Relaxed structures from a DFT study of interstitial Mn in ZrO2 (Pca21)

They can include metastable forms and reference structures, such as a clean host or a free molecule. Learned potentials proposed many of the starting structures, and made any amorphous part.

A periodic cell (MnO64Zr32, charge +3, net moment 4 μB), relaxed in HSE06:
97
Lattice="10.5722 0 0 5.2861 -10.1442 0 5.2861 0 -10.1948" pbc="T T T"
Zr 18.719 -6.183 -10.19
Zr 13.438 -1.232 -10.19
Zr 10.683 -8.942 -10.136
Zr 8.036 -1.373 -10.141
Mn 13.784 -8.764 -9.963
O 12.298 -10.056 -8.999
O 14.876 -9.893 -8.98
O 20.071 -10.023 -8.861
O 12.021 -5.184 -8.919
O 17.318 -5.18 -8.918
O 9.383 -4.863 -8.913
O 14.666 -4.93 -8.922
O 12.194 -0.094 -8.909
O 13.85 -7.411 -8.608
O 6.122 -2.718 -8.532
O 16.697 -7.859 -8.414
O 8.687 -7.283 -8.444
O 11.333 -2.799 -8.43
O 13.987 -2.255 -8.399
O 8.694 -2.196 -8.4
O 11.271 -7.899 -8.309
Zr 15.724 -6.26 -7.667
Zr 18.415 -8.907 -7.559
Zr 10.391 -6.251 -7.626
Zr 7.785 -3.883 -7.633
Zr 13.038 -3.858 -7.609
Zr 5.115 -1.245 -7.572
Zr 10.441 -1.176 -7.642
Zr 13.002 -8.826 -7.31
O 14.377 -10.038 -6.362
O 6.455 -5.26 -6.389
O 11.762 -5.247 -6.357
O 9.095 -4.911 -6.355
O 14.426 -4.92 -6.378
O 11.738 -0.152 -6.377
O 6.434 -0.12 -6.375
O 9.09 -10.004 -6.293
O 14.93 -7.427 -6.085
O 9.762 -7.322 -5.866
O 7.144 -2.856 -5.897
O 4.522 -2.245 -5.857
O 9.827 -2.24 -5.885
O 17.695 -7.914 -5.831
O 12.464 -2.874 -5.849
O 12.365 -7.896 -5.672
Zr 15.971 -8.963 -5.128
Zr 8.077 -6.264 -5.072
Zr 13.368 -6.2 -5.07
Zr 5.428 -3.908 -5.102
Zr 10.691 -3.89 -5.084
Zr 8.071 -1.236 -5.088
Zr 13.336 -1.233 -5.068
Zr 10.634 -8.965 -5.02
O 11.956 -0.192 -3.856
O 14.631 -9.976 -3.827
O 11.978 -5.275 -3.814
O 6.698 -5.232 -3.83
O 9.349 -4.926 -3.816
O 14.627 -4.907 -3.837
O 6.693 -0.198 -3.844
O 9.315 -9.995 -3.746
O 13.975 -7.29 -3.355
O 5.996 -7.927 -3.341
O 8.653 -7.309 -3.303
O 6.007 -2.851 -3.318
O 11.292 -2.865 -3.319
O 3.37 -2.228 -3.298
O 8.655 -2.216 -3.329
O 11.265 -7.991 -3.212
Zr 7.696 -8.988 -2.654
Zr 13.093 -8.989 -2.624
Zr 7.765 -3.869 -2.586
Zr 13.032 -3.908 -2.586
Zr 5.118 -6.258 -2.549
Zr 10.414 -6.295 -2.532
Zr 5.132 -1.223 -2.541
Zr 10.412 -1.18 -2.538
O 11.79 -5.27 -1.268
O 6.517 -5.221 -1.285
O 3.875 -4.863 -1.287
O 9.174 -4.848 -1.296
O 6.54 -0.2 -1.294
O 1.137 -0.11 -1.286
O 14.407 -9.956 -1.25
O 8.983 -9.903 -1.188
O 7.252 -7.861 -0.755
O 12.641 -7.882 -0.824
O 7.216 -2.869 -0.768
O 12.469 -2.902 -0.823
O 9.867 -2.212 -0.77
O 9.874 -7.307 -0.678
O 4.639 -7.234 -0.743
O 4.548 -2.168 -0.745
Zr 11.134 -8.899 -0.006
Zr 8.074 -6.021 -0.039
Zr 10.754 -3.891 -0.023
Zr 5.461 -3.846 -0.003

A periodic cell (MnO64Zr32, charge +1), relaxed in HSE06:
97
Lattice="10.5722 0 0 5.2861 -10.1442 0 5.2861 0 -10.1948" pbc="T T T"
Zr 16.246 -8.966 -10.164
Zr 10.735 -8.937 -10.174
Zr 10.734 -3.864 -10.191
Zr 13.434 -1.202 -10.193
Mn 13.804 -8.692 -9.971
O 12.361 -9.998 -9.094
O 14.873 -9.982 -8.936
O 20.107 -10.037 -8.885
O 11.997 -5.216 -8.907
O 17.302 -5.197 -8.911
O 9.367 -4.877 -8.913
O 14.659 -4.881 -8.915
O 12.188 -0.129 -8.896
O 13.922 -7.299 -8.474
O 6.071 -2.755 -8.479
O 11.277 -7.887 -8.36
O 16.655 -7.883 -8.398
O 8.671 -7.282 -8.427
O 11.313 -2.836 -8.413
O 8.675 -2.205 -8.411
O 13.949 -2.24 -8.379
Zr 15.707 -6.249 -7.662
Zr 18.394 -8.916 -7.59
Zr 10.396 -6.246 -7.639
Zr 7.778 -3.869 -7.644
Zr 13.035 -3.881 -7.623
Zr 10.443 -1.19 -7.629
Zr 13.041 -8.879 -7.488
Zr 5.075 -1.273 -7.547
O 14.399 -9.998 -6.353
O 6.473 -5.249 -6.369
O 11.762 -5.243 -6.356
O 9.106 -4.895 -6.356
O 14.418 -4.905 -6.367
O 11.753 -0.158 -6.365
O 6.45 -0.142 -6.426
O 9.096 -10 -6.324
O 9.8 -7.301 -5.867
O 15.06 -7.328 -5.945
O 7.155 -2.845 -5.885
O 9.827 -2.229 -5.859
O 7.176 -7.927 -5.836
O 12.427 -7.904 -5.75
O 12.465 -2.863 -5.849
O 4.518 -2.241 -5.82
Zr 10.686 -8.956 -5.075
Zr 15.99 -8.949 -5.115
Zr 8.084 -6.261 -5.083
Zr 13.371 -6.232 -5.074
Zr 5.446 -3.915 -5.08
Zr 10.711 -3.891 -5.083
Zr 8.079 -1.209 -5.099
Zr 13.333 -1.207 -5.063
O 6.705 -0.179 -3.858
O 9.345 -9.986 -3.801
O 14.637 -9.972 -3.82
O 11.992 -5.263 -3.807
O 6.723 -5.23 -3.817
O 9.367 -4.922 -3.811
O 14.651 -4.91 -3.819
O 11.976 -0.177 -3.834
O 11.268 -7.968 -3.263
O 5.99 -7.923 -3.35
O 8.655 -7.298 -3.315
O 13.951 -7.285 -3.319
O 11.287 -2.86 -3.313
O 6.009 -2.85 -3.308
O 3.356 -2.219 -3.289
O 8.643 -2.21 -3.32
Zr 7.724 -8.968 -2.593
Zr 13.066 -8.969 -2.581
Zr 13.035 -3.898 -2.561
Zr 5.126 -1.193 -2.556
Zr 5.124 -6.268 -2.531
Zr 10.393 -6.293 -2.534
Zr 7.766 -3.866 -2.545
Zr 10.408 -1.176 -2.548
O 9.06 -9.974 -1.257
O 14.422 -9.947 -1.256
O 11.751 -5.266 -1.26
O 6.475 -5.196 -1.277
O 3.832 -4.891 -1.277
O 9.144 -4.899 -1.282
O 6.54 -0.216 -1.294
O 1.16 -0.147 -1.296
O 7.151 -7.813 -0.88
O 12.554 -7.891 -0.816
O 12.48 -2.885 -0.792
O 4.581 -2.209 -0.774
O 9.856 -2.219 -0.778
O 9.78 -7.371 -0.691
O 4.584 -7.249 -0.741
O 7.233 -2.868 -0.736
Zr 13.388 -6.233 -0.002
Zr 8.058 -6.147 -0.006
Zr 10.739 -3.882 -0.014
Zr 2.827 -1.277 -0.007

A periodic cell (MnO64Zr32, charge +1, net moment 4 μB), relaxed in HSE06:
97
Lattice="10.5722 0 0 5.2861 -10.1442 0 5.2861 0 -10.1948" pbc="T T T"
Zr 10.706 -8.942 -10.185
Zr 10.729 -3.855 -10.19
Zr 8.105 -1.253 -10.168
Mn 13.756 -8.606 -10.008
O 14.724 -10.015 -8.934
O 19.971 -9.969 -8.914
O 11.997 -5.214 -8.918
O 17.29 -5.238 -8.926
O 9.366 -4.89 -8.926
O 14.643 -4.878 -8.933
O 6.762 -0.164 -8.886
O 12.089 -0.164 -8.917
O 11.268 -7.935 -8.374
O 16.617 -7.927 -8.393
O 8.653 -7.27 -8.404
O 13.882 -7.288 -8.384
O 6.025 -2.859 -8.404
O 11.303 -2.848 -8.392
O 8.664 -2.24 -8.399
O 13.952 -2.202 -8.381
Zr 15.687 -6.27 -7.667
Zr 18.375 -8.944 -7.62
Zr 10.399 -6.25 -7.646
Zr 7.761 -3.902 -7.643
Zr 13.049 -3.864 -7.633
Zr 5.13 -1.193 -7.65
Zr 10.418 -1.198 -7.635
Zr 12.968 -8.949 -7.466
O 9.126 -9.986 -6.362
O 14.391 -10 -6.354
O 6.476 -5.264 -6.378
O 11.775 -5.249 -6.367
O 9.125 -4.906 -6.371
O 14.424 -4.898 -6.379
O 11.765 -0.173 -6.383
O 6.45 -0.161 -6.334
O 9.835 -7.285 -5.856
O 15.102 -7.305 -5.901
O 4.564 -2.217 -5.851
O 7.209 -7.953 -5.829
O 12.452 -7.929 -5.766
O 7.207 -2.878 -5.842
O 12.49 -2.878 -5.841
O 9.849 -2.217 -5.839
Zr 16.001 -8.961 -5.131
Zr 10.686 -8.945 -5.052
Zr 8.087 -6.26 -5.099
Zr 13.392 -6.231 -5.09
Zr 5.447 -3.893 -5.108
Zr 10.723 -3.895 -5.091
Zr 8.086 -1.216 -5.072
Zr 13.382 -1.213 -5.111
O 9.336 -9.978 -3.822
O 14.655 -9.969 -3.822
O 12.009 -5.255 -3.82
O 6.724 -5.243 -3.823
O 9.364 -4.909 -3.828
O 14.661 -4.905 -3.828
O 6.714 -0.171 -3.825
O 11.988 -0.199 -3.847
O 5.999 -7.938 -3.36
O 11.283 -7.954 -3.255
O 8.667 -7.293 -3.315
O 13.957 -7.275 -3.315
O 11.291 -2.872 -3.289
O 6.015 -2.847 -3.309
O 3.372 -2.213 -3.303
O 8.662 -2.187 -3.28
Zr 7.721 -8.97 -2.656
Zr 13.086 -8.966 -2.586
Zr 7.754 -3.857 -2.575
Zr 13.054 -3.891 -2.565
Zr 5.126 -1.179 -2.553
Zr 5.138 -6.268 -2.543
Zr 10.411 -6.264 -2.541
Zr 10.431 -1.177 -2.542
O 9.133 -9.955 -1.293
O 14.451 -9.946 -1.273
O 11.786 -5.251 -1.274
O 6.489 -5.183 -1.288
O 3.857 -4.879 -1.283
O 9.165 -4.826 -1.306
O 6.566 -0.217 -1.294
O 1.224 -0.125 -1.268
O 7.103 -7.781 -0.898
O 12.557 -7.916 -0.79
O 1.932 -2.877 -0.761
O 4.581 -2.184 -0.754
O 4.565 -7.254 -0.746
O 9.841 -7.249 -0.693
O 7.236 -2.874 -0.73
O 9.894 -2.172 -0.729
Zr 10.963 -8.971 -0.001
Zr 13.395 -6.225 -0.005
Zr 8.077 -6.055 -0.039
Zr 10.757 -3.874 -0.009
Zr 8.133 -1.201 -0.008

A periodic cell (MnO64Zr32, charge +5, net moment 2 μB), relaxed in HSE06:
97
Lattice="10.5722 0 0 5.2861 -10.1442 0 5.2861 0 -10.1948" pbc="T T T"
Zr 18.719 -6.181 -10.167
Zr 10.748 -3.814 -10.189
Zr 16.55 -8.917 -10.088
Zr 7.996 -1.409 -10.145
Zr 13.486 -1.262 -10.14
Mn 13.837 -8.742 -9.96
O 12.555 -9.802 -9.126
O 15.004 -9.762 -8.896
O 11.997 -5.175 -8.861
O 17.348 -5.102 -8.879
O 14.681 -4.977 -8.902
O 9.378 -4.813 -8.878
O 20.29 -10.104 -8.841
O 12.361 -0.029 -8.838
O 6.234 -2.566 -8.663
O 13.712 -7.424 -8.617
O 8.852 -7.351 -8.506
O 11.391 -2.748 -8.466
O 11.27 -7.834 -8.359
O 16.848 -7.737 -8.404
O 14.066 -2.328 -8.414
O 8.744 -2.132 -8.403
Zr 15.764 -6.223 -7.614
Zr 10.348 -6.111 -7.572
Zr 13.049 -3.85 -7.567
Zr 7.8 -3.799 -7.623
Zr 10.49 -1.18 -7.597
Zr 5.139 -1.329 -7.472
Zr 18.492 -8.832 -7.419
Zr 13.147 -8.824 -7.205
O 6.466 -0.07 -6.435
O 14.412 -10.085 -6.294
O 6.449 -5.231 -6.342
O 11.737 -5.217 -6.308
O 14.415 -4.95 -6.345
O 9.068 -4.913 -6.329
O 11.741 -0.109 -6.335
O 9.104 -10.057 -6.248
O 14.858 -7.513 -6.175
O 9.666 -7.404 -5.972
O 7.029 -2.761 -5.989
O 12.412 -2.833 -5.883
O 9.774 -2.294 -5.936
O 17.638 -7.867 -5.794
O 4.448 -2.311 -5.823
O 12.31 -7.849 -5.69
Zr 15.961 -8.968 -5.07
Zr 8.06 -1.266 -5.059
Zr 10.636 -8.974 -5.02
Zr 8.071 -6.258 -5.018
Zr 13.356 -6.213 -5.039
Zr 5.416 -3.917 -5.043
Zr 10.682 -3.863 -5.041
Zr 13.316 -1.253 -5.016
O 6.688 -0.201 -3.851
O 14.622 -10.012 -3.787
O 11.978 -5.296 -3.77
O 6.714 -5.226 -3.787
O 9.376 -4.962 -3.792
O 14.627 -4.923 -3.803
O 11.951 -0.186 -3.828
O 9.323 -10.002 -3.702
O 14.015 -7.347 -3.415
O 11.332 -2.847 -3.355
O 8.69 -2.293 -3.393
O 6.02 -7.926 -3.303
O 8.684 -7.33 -3.296
O 6.041 -2.839 -3.314
O 3.39 -2.248 -3.281
O 11.275 -7.987 -3.237
Zr 7.712 -8.998 -2.638
Zr 13.085 -8.999 -2.611
Zr 13.043 -3.921 -2.57
Zr 5.111 -6.271 -2.523
Zr 10.441 -6.3 -2.536
Zr 7.782 -3.879 -2.535
Zr 5.145 -1.228 -2.516
Zr 10.408 -1.208 -2.535
O 3.854 -4.879 -1.254
O 9.169 -4.94 -1.275
O 1.122 -0.169 -1.268
O 6.546 -0.205 -1.255
O 14.403 -9.969 -1.215
O 11.753 -5.297 -1.221
O 6.493 -5.22 -1.248
O 8.925 -9.936 -1.119
O 12.624 -7.82 -0.88
O 12.435 -2.916 -0.87
O 4.619 -7.257 -0.778
O 7.212 -2.864 -0.764
O 9.823 -2.28 -0.833
O 7.259 -7.883 -0.749
O 4.513 -2.178 -0.747
O 9.778 -7.507 -0.536
Zr 5.386 -8.979 -0.025
Zr 8.018 -6.019 -0.001
Zr 10.75 -3.897 -0.005

A periodic cell (MnO64Zr32, net moment 3 μB), relaxed in HSE06:
97
Lattice="10.5722 0 0 5.2861 -10.1442 0 5.2861 0 -10.1948" pbc="T T T"
Zr 16.179 -8.977 -10.172
Zr 10.712 -8.945 -10.179
Zr 10.727 -3.863 -10.183
Zr 8.105 -1.244 -10.174
Mn 13.691 -8.596 -10.03
O 14.661 -9.998 -8.92
O 19.94 -9.96 -8.919
O 11.989 -5.221 -8.905
O 17.285 -5.247 -8.926
O 9.361 -4.894 -8.923
O 14.642 -4.849 -8.929
O 6.698 -0.233 -8.909
O 12.055 -0.192 -8.895
O 11.267 -7.944 -8.384
O 16.611 -7.937 -8.376
O 8.646 -7.271 -8.396
O 13.915 -7.244 -8.395
O 6.016 -2.882 -8.383
O 11.296 -2.856 -8.377
O 8.664 -2.243 -8.396
O 13.945 -2.196 -8.372
Zr 15.679 -6.26 -7.667
Zr 5.131 -1.188 -7.655
Zr 13.022 -8.986 -7.562
Zr 18.368 -8.955 -7.63
Zr 10.405 -6.256 -7.648
Zr 7.759 -3.905 -7.641
Zr 13.049 -3.865 -7.63
Zr 10.411 -1.187 -7.636
O 9.142 -9.983 -6.37
O 6.484 -5.261 -6.372
O 11.774 -5.243 -6.366
O 9.132 -4.906 -6.373
O 14.424 -4.898 -6.375
O 11.783 -0.18 -6.373
O 14.427 -9.999 -6.348
O 6.48 -0.178 -6.348
O 9.843 -7.281 -5.856
O 15.124 -7.296 -5.888
O 7.22 -7.955 -5.832
O 12.47 -7.915 -5.797
O 7.222 -2.88 -5.833
O 12.501 -2.876 -5.83
O 4.576 -2.215 -5.841
O 9.859 -2.217 -5.838
Zr 16.013 -8.962 -5.125
Zr 10.73 -8.947 -5.086
Zr 8.092 -6.259 -5.103
Zr 13.393 -6.25 -5.094
Zr 5.455 -3.893 -5.099
Zr 10.734 -3.894 -5.089
Zr 8.096 -1.202 -5.079
Zr 13.395 -1.202 -5.106
O 9.359 -9.972 -3.833
O 14.664 -9.972 -3.82
O 6.736 -5.242 -3.821
O 12.018 -5.249 -3.821
O 9.372 -4.906 -3.828
O 14.676 -4.909 -3.819
O 6.727 -0.166 -3.825
O 12.006 -0.19 -3.838
O 6.002 -7.931 -3.369
O 11.292 -7.946 -3.279
O 8.667 -7.286 -3.323
O 13.958 -7.276 -3.306
O 11.291 -2.868 -3.285
O 6.017 -2.845 -3.302
O 3.373 -2.209 -3.298
O 8.664 -2.188 -3.276
Zr 7.736 -8.95 -2.631
Zr 13.075 -8.957 -2.568
Zr 7.755 -3.859 -2.565
Zr 13.059 -3.891 -2.565
Zr 5.131 -1.169 -2.551
Zr 5.146 -6.273 -2.533
Zr 10.408 -6.269 -2.54
Zr 10.432 -1.17 -2.542
O 9.142 -9.977 -1.294
O 14.446 -9.953 -1.276
O 6.476 -5.169 -1.287
O 11.781 -5.245 -1.276
O 3.847 -4.886 -1.278
O 9.171 -4.826 -1.305
O 6.558 -0.215 -1.291
O 1.231 -0.122 -1.272
O 7.063 -7.759 -0.924
O 12.531 -7.907 -0.795
O 1.924 -2.874 -0.764
O 4.581 -2.2 -0.753
O 4.547 -7.26 -0.742
O 9.815 -7.261 -0.734
O 7.237 -2.869 -0.72
O 9.889 -2.168 -0.723
Zr 13.385 -6.24 -0.007
Zr 8.087 -6.074 -0.017
Zr 10.755 -3.871 -0.006
Zr 8.119 -1.186 -0.002

A periodic cell (MnO64Zr32, charge +2, net moment 3 μB), relaxed in HSE06:
97
Lattice="10.5722 0 0 5.2861 -10.1442 0 5.2861 0 -10.1948" pbc="T T T"
Zr 10.697 -8.947 -10.154
Zr 16.325 -8.937 -10.182
Zr 18.705 -6.209 -10.19
Zr 10.732 -3.843 -10.185
Zr 13.425 -1.214 -10.192
Zr 8.054 -1.294 -10.145
Mn 13.886 -8.66 -9.973
O 14.729 -9.95 -8.908
O 19.978 -9.979 -8.887
O 12.008 -5.205 -8.917
O 17.304 -5.236 -8.922
O 9.375 -4.883 -8.916
O 14.644 -4.924 -8.923
O 6.763 -0.168 -8.871
O 12.109 -0.148 -8.902
O 13.854 -7.407 -8.536
O 16.645 -7.913 -8.384
O 8.661 -7.273 -8.405
O 6.03 -2.859 -8.405
O 11.3 -2.834 -8.39
O 8.66 -2.22 -8.389
O 13.958 -2.221 -8.382
O 11.256 -7.947 -8.347
Zr 15.712 -6.266 -7.659
Zr 18.392 -8.94 -7.583
Zr 10.396 -6.26 -7.631
Zr 7.768 -3.9 -7.632
Zr 13.042 -3.86 -7.614
Zr 5.121 -1.211 -7.627
Zr 10.42 -1.188 -7.619
Zr 12.942 -8.972 -7.44
O 6.469 -5.269 -6.385
O 11.771 -5.25 -6.363
O 9.119 -4.913 -6.363
O 14.42 -4.915 -6.384
O 11.75 -0.166 -6.367
O 9.114 -9.995 -6.32
O 14.378 -10.011 -6.336
O 6.437 -0.171 -6.318
O 15.068 -7.331 -5.951
O 7.189 -7.947 -5.807
O 12.434 -7.93 -5.763
O 9.819 -7.297 -5.848
O 7.198 -2.888 -5.836
O 12.483 -2.876 -5.832
O 4.548 -2.229 -5.84
O 9.844 -2.223 -5.846
Zr 15.99 -8.959 -5.114
Zr 8.087 -6.263 -5.083
Zr 13.378 -6.233 -5.088
Zr 5.436 -3.898 -5.112
Zr 10.715 -3.896 -5.085
Zr 8.08 -1.226 -5.061
Zr 13.366 -1.221 -5.077
Zr 10.675 -8.95 -5.025
O 9.339 -9.981 -3.761
O 14.653 -9.972 -3.809
O 11.996 -5.262 -3.819
O 6.707 -5.237 -3.826
O 9.355 -4.907 -3.819
O 14.639 -4.896 -3.833
O 6.714 -0.178 -3.813
O 11.981 -0.192 -3.832
O 6.001 -7.93 -3.319
O 8.667 -7.291 -3.303
O 13.967 -7.278 -3.33
O 11.292 -2.87 -3.288
O 6.008 -2.843 -3.304
O 3.368 -2.207 -3.273
O 8.66 -2.192 -3.276
O 11.291 -7.958 -3.243
Zr 7.716 -8.962 -2.641
Zr 13.098 -8.974 -2.591
Zr 5.123 -6.25 -2.553
Zr 7.758 -3.861 -2.581
Zr 13.041 -3.899 -2.571
Zr 10.418 -6.269 -2.535
Zr 5.135 -1.208 -2.536
Zr 10.429 -1.177 -2.527
O 14.436 -9.952 -1.254
O 6.503 -5.203 -1.283
O 11.795 -5.248 -1.272
O 3.87 -4.866 -1.279
O 9.164 -4.818 -1.298
O 6.553 -0.203 -1.283
O 1.194 -0.118 -1.253
O 9.046 -9.879 -1.189
O 12.594 -7.901 -0.794
O 7.233 -7.828 -0.798
O 1.921 -2.888 -0.758
O 4.615 -7.247 -0.742
O 9.876 -7.236 -0.695
O 7.221 -2.873 -0.737
O 4.566 -2.154 -0.73
O 9.893 -2.182 -0.719
Zr 8.067 -6.032 -0.051
Zr 10.751 -3.89 0.001

A periodic cell (MnO64Zr32, charge +2, net moment 5 μB), relaxed in HSE06:
97
Lattice="10.5722 0 0 5.2861 -10.1442 0 5.2861 0 -10.1948" pbc="T T T"
Zr 10.683 -8.93 -10.163
Zr 18.695 -6.201 -10.185
Zr 10.737 -3.857 -10.184
Zr 13.441 -1.23 -10.178
Zr 16.364 -8.948 -10.15
Zr 8.093 -1.357 -10.136
Mn 13.719 -8.741 -9.977
O 12.264 -10.109 -8.951
O 14.909 -10.044 -8.982
O 20.087 -10.018 -8.872
O 12.017 -5.187 -8.899
O 17.303 -5.207 -8.905
O 9.379 -4.881 -8.905
O 14.66 -4.896 -8.917
O 12.224 -0.096 -8.895
O 6.101 -2.76 -8.497
O 16.664 -7.892 -8.376
O 8.678 -7.282 -8.426
O 13.891 -7.312 -8.446
O 11.344 -2.805 -8.435
O 8.695 -2.243 -8.392
O 13.989 -2.238 -8.387
O 11.29 -7.885 -8.348
Zr 15.692 -6.264 -7.655
Zr 18.423 -8.908 -7.555
Zr 10.395 -6.248 -7.621
Zr 7.77 -3.9 -7.62
Zr 13.053 -3.853 -7.607
Zr 5.149 -1.224 -7.591
Zr 10.453 -1.199 -7.616
Zr 12.996 -8.839 -7.348
O 14.384 -10.01 -6.358
O 6.456 -5.252 -6.364
O 14.417 -4.901 -6.363
O 11.759 -0.154 -6.369
O 9.113 -10 -6.316
O 11.762 -5.243 -6.346
O 9.103 -4.905 -6.342
O 6.439 -0.123 -6.344
O 15.021 -7.355 -5.955
O 9.787 -7.315 -5.869
O 12.456 -2.863 -5.853
O 7.156 -2.845 -5.882
O 4.535 -2.239 -5.863
O 7.166 -7.929 -5.808
O 9.824 -2.232 -5.849
O 12.396 -7.894 -5.691
Zr 15.984 -8.962 -5.118
Zr 8.075 -6.257 -5.063
Zr 13.381 -6.2 -5.056
Zr 5.436 -3.892 -5.082
Zr 10.7 -3.893 -5.067
Zr 8.075 -1.223 -5.074
Zr 13.354 -1.223 -5.087
Zr 10.647 -8.956 -5.02
O 9.317 -9.991 -3.792
O 14.635 -9.972 -3.815
O 11.99 -5.263 -3.8
O 6.714 -5.238 -3.807
O 9.359 -4.928 -3.799
O 14.648 -4.917 -3.819
O 6.697 -0.183 -3.821
O 11.97 -0.202 -3.841
O 5.984 -7.936 -3.349
O 8.658 -7.313 -3.304
O 13.953 -7.283 -3.312
O 11.291 -2.866 -3.298
O 6.009 -2.847 -3.307
O 3.373 -2.24 -3.322
O 8.656 -2.211 -3.313
O 11.263 -7.98 -3.215
Zr 7.702 -8.989 -2.642
Zr 13.083 -8.981 -2.59
Zr 7.754 -3.858 -2.565
Zr 13.043 -3.903 -2.57
Zr 5.126 -6.276 -2.527
Zr 10.4 -6.299 -2.515
Zr 5.107 -1.19 -2.531
Zr 10.417 -1.178 -2.536
O 9.022 -10.02 -1.284
O 11.768 -5.274 -1.253
O 6.488 -5.192 -1.267
O 3.851 -4.88 -1.275
O 9.152 -4.876 -1.28
O 6.537 -0.212 -1.267
O 1.147 -0.105 -1.271
O 14.409 -9.958 -1.245
O 7.13 -7.778 -0.85
O 12.587 -7.895 -0.793
O 12.485 -2.898 -0.801
O 4.56 -2.217 -0.766
O 9.876 -2.215 -0.765
O 9.823 -7.348 -0.657
O 4.576 -7.245 -0.74
O 7.231 -2.871 -0.749
Zr 8.05 -6.042 -0.015
Zr 10.749 -3.889 -0.006

A periodic cell (MnO64Zr32, charge +4, net moment 3 μB), relaxed in DD-RSH-CAM:
97
Lattice="10.5722 0 0 5.2861 -10.1442 0 5.2861 0 -10.1948" pbc="T T T"
Zr 18.735 -6.155 -10.165
Zr 13.297 -6.042 -10.154
Zr 16.029 -3.905 -10.189
Zr 10.754 -3.812 -10.167
Zr 10.738 -8.93 -10.129
Zr 8.022 -1.428 -10.143
Zr 13.526 -1.258 -10.124
Zr 16.687 -8.887 -10.018
Mn 13.946 -8.794 -10.031
O 12.643 -9.804 -9.157
O 15.112 -9.924 -9.099
O 12.042 -5.14 -8.858
O 17.366 -5.12 -8.877
O 14.702 -5.005 -8.903
O 9.424 -4.863 -8.871
O 15.136 -0.105 -8.933
O 17.82 -10.093 -8.833
O 13.926 -7.495 -8.673
O 6.221 -2.623 -8.643
O 8.741 -7.331 -8.524
O 11.394 -2.702 -8.482
O 14.074 -2.37 -8.422
O 8.737 -2.192 -8.419
O 11.327 -7.843 -8.338
O 16.773 -7.77 -8.298
Zr 10.365 -6.266 -7.599
Zr 15.725 -6.228 -7.581
Zr 7.803 -3.842 -7.601
Zr 10.443 -1.182 -7.59
Zr 13.019 -3.838 -7.543
Zr 5.138 -1.375 -7.47
Zr 13.012 -8.724 -7.281
Zr 18.478 -8.734 -7.31
O 14.334 -10.041 -6.386
O 6.42 -0.062 -6.439
O 11.678 -0.06 -6.36
O 9.068 -10.092 -6.276
O 6.411 -5.204 -6.323
O 11.681 -5.209 -6.313
O 9.039 -4.939 -6.306
O 14.36 -4.946 -6.339
O 14.804 -7.465 -6.125
O 9.544 -7.487 -6.027
O 6.999 -2.741 -6.003
O 12.353 -2.804 -5.896
O 9.731 -2.282 -5.948
O 4.405 -2.337 -5.818
O 12.225 -7.799 -5.717
O 17.57 -7.826 -5.72
Zr 15.893 -8.95 -5.089
Zr 8.034 -1.23 -5.103
Zr 10.606 -8.998 -5.027
Zr 8.043 -6.224 -4.98
Zr 13.321 -6.205 -5.02
Zr 5.395 -3.897 -5.01
Zr 10.643 -3.869 -5.047
Zr 13.291 -1.254 -5.017
O 6.665 -0.191 -3.864
O 14.59 -10.008 -3.826
O 11.96 -5.271 -3.763
O 6.708 -5.196 -3.76
O 9.375 -4.972 -3.773
O 14.611 -4.929 -3.799
O 11.921 -0.176 -3.848
O 9.296 -10.004 -3.73
O 13.989 -7.345 -3.408
O 11.308 -2.83 -3.369
O 8.657 -2.285 -3.427
O 11.264 -7.973 -3.285
O 5.978 -7.919 -3.291
O 8.672 -7.336 -3.313
O 6.011 -2.824 -3.296
O 3.364 -2.247 -3.302
Zr 7.668 -8.995 -2.654
Zr 13.065 -9.003 -2.606
Zr 13.015 -3.899 -2.565
Zr 5.101 -6.269 -2.502
Zr 10.432 -6.327 -2.519
Zr 7.776 -3.844 -2.504
Zr 5.119 -1.201 -2.493
Zr 10.381 -1.185 -2.531
O 9.136 -4.988 -1.255
O 3.841 -4.869 -1.261
O 6.504 -0.168 -1.26
O 1.058 -0.112 -1.286
O 8.839 -10.013 -1.206
O 14.36 -9.99 -1.241
O 11.729 -5.278 -1.221
O 6.481 -5.212 -1.222
O 12.647 -7.779 -0.915
O 12.415 -2.902 -0.872
O 9.808 -2.32 -0.871
O 4.652 -7.24 -0.752
O 7.205 -2.841 -0.769
O 4.501 -2.211 -0.769
O 7.34 -7.894 -0.744
O 9.871 -7.627 -0.63
